Computed properties of TaPt2Al2Ge (I4/mmm)

TaPt2Al2Ge was derived from TaNi2Al3 (P4/mmm) by replacing 33.3% of the Al by Ge in an ordered pattern, then replacing Ni by Pt.

We optimised the atoms and lattice with plane-wave r2SCAN in our DFT code, keeping the symmetry. For comparison we relaxed it with the hybrid HSE06 (our DFT code), PBEsol (our DFT code) and the hybrid HISS+SOC (our DFT code).

Computing times, on virtual CPUs of a shared AMD EPYC server
Method | k-points | One run
r2SCAN (our DFT code) | 7×7×7 | 87 s on 1 CPU
r2SCAN (VASP) | 7×7×7 | not given
PBEsol (our DFT code) | 7×7×7 | 48 s on 1 CPU
MS0 (VASP) | 7×7×7 | not given
r2SCAN (our DFT code, second run) | 7×7×7 | 1.8 min on 2 CPUs
HISS+SOC (our DFT code) | 7×7×7 | 5.3 min on 16 CPUs
HSE06 (our DFT code) | 7×7×7 | 57 s on 12 CPUs
One run is the wall time to compute the 12-atom cell from scratch, at fixed geometry with those k-points, plus any analysis of its bands, orbitals and charges, which differs between methods.

A machine-learned potential finds that this structure, once disturbed, distorts and gains at least 19 meV per atom. HSE06 tends to make a metal's bands too wide and its moments too large, so a GGA is often nearer to measurement. HISS+SOC tends to make a metal's bands too wide and its moments too large, so a GGA is often nearer to measurement. HISS is a doubly range-separated hybrid on PBE, with exact exchange only at middle range. The density of states is a broadened average over interpolated bands, and can be 20% or more from the value at the Fermi level itself.

{"space_group": "I4/mmm (No. 139)", "abc_angstrom": [4.019, 4.019, 22.665], "angles": [90, 90, 90], "sites": [["Al", "2b", 0, 0, 0.5], ["Al", "2a", 0, 0, 0], ["Ge", "4e", 0, 0, 0.3353], ["Al", "4e", 0, 0, 0.1551], ["Pt", "8g", 0, 0.5, 0.0763], ["Ta", "4d", 0, 0.5, 0.25]]}

Formation energy (eV/atom): r2SCAN gives −0.533, HSE06 gives −0.633, PBEsol gives −0.535
Volume per atom (Å³): r2SCAN gives 15.26, HSE06 gives 15.21, PBEsol gives 15.10, HISS+SOC gives 15.01
Density of states within 0.4 eV of E_F (states/eV per atom): r2SCAN gives 0.38, HSE06 gives 0.31, PBEsol gives 0.42, HISS+SOC gives 0.30
Highest phonon at Γ (cm⁻¹): HSE06 gives 331, PBEsol gives 335

It has no band gap in r2SCAN. It has none in HISS+SOC or HSE06 either.

At 0 K, PBEsol finds it unstable, with imaginary vibration at the zone centre (down to 48i cm⁻¹).